Relaxed structures: Ta2TiVO8

In Ta2TiVO8, every V atom was replaced by Cr, Nb, Mo or Ir. Each began in the structure of Ta2TiVO8, and the atoms and the lattice relaxed within its symmetry.

Ta2TiNbO8 (Imm2), held on the lattice of Ta2TiVO8, relaxed in PBE (VASP):
{"group": "Imm2", "cell": {"a": 6.717, "b": 6.722, "c": 6.062}, "sites": [["Nb", "2a", 0, 0, 0.275], ["O", "4c", 0.2004, 0.5, 0.2424], ["O", "4c", 0.2026, 0.5, 0.7474], ["O", "4d", 0, 0.2027, 0.0021], ["O", "4d", 0, 0.2202, 0.5205], ["Ta", "2a", 0, 0, 0.7343], ["Ta", "2b", 0, 0.5, 0.9861], ["Ti", "2b", 0, 0.5, 0.4797]]}
